Computed properties of Nb2CrMoN4 (Pm)

Nb2CrMoN4 was built from Nb2WMoN4 (Pm; itself made from MoN by substitution) by replacing W by Cr.

Method
VASP relaxed the cell in PBE, with PBE PAW potentials (N, Cr_pv, Nb_sv, Mo_sv), a 520 eV cutoff, Gaussian smearing of 0.1 eV. A copy was also relaxed with the machine-learned potential PET-OMat-S.

Computing times, on virtual CPUs of a shared server
Method | k-points | One run
PBE (VASP) | 6×11×6 | 2.7 min on 4 CPUs
PET-OMat-S | n/a | under 1 s on 1 CPU
One run is the wall time to compute the 8-atom cell from scratch, at fixed geometry with those k-points, plus any analysis of its bands, orbitals and charges, which differs between methods.

An atom moved by 0.9 Å as the cell relaxed, so its bonds may not be those that it was built with. The cell's proportions changed by 25% as it relaxed. The density of states is a broadened average over interpolated bands, and can be 20% or more from the value at the Fermi level itself. The properties listed below are for a state with no moment on Cr.

Structure
The crystal is monoclinic (Pm). Its primitive cell in fractional coordinates:
a, b, c = 5.403, 3.127, 5.544 Å; α, β, γ = 90°, 97.19°, 90°
N 0.8252 0.5 0.5422
N 0.105 0.5 0.1709
N 0.425 0 0.7042
N 0.6717 0 0.1262
Nb 0.8071 0.5 0.9092
Nb 0.2086 0.5 0.545
Mo 0.3003 0 0.0432
Cr 0.657 0 0.46

Stability
At 0 K, PET-OMat-S finds no imaginary vibration in a supercell of 32 atoms.

Properties
Property | PBE | PET-OMat-S
Formation energy (eV/atom) | −0.562 | −0.580
Volume per atom (Å³) | 11.62 | 11.72
Bulk modulus (GPa) | n/a | 163
Density of states at E_F (states/eV per atom) | 0.68 | n/a

It has no band gap in PBE, and the states at the Fermi level are mainly Cr d, Mo d and Nb d.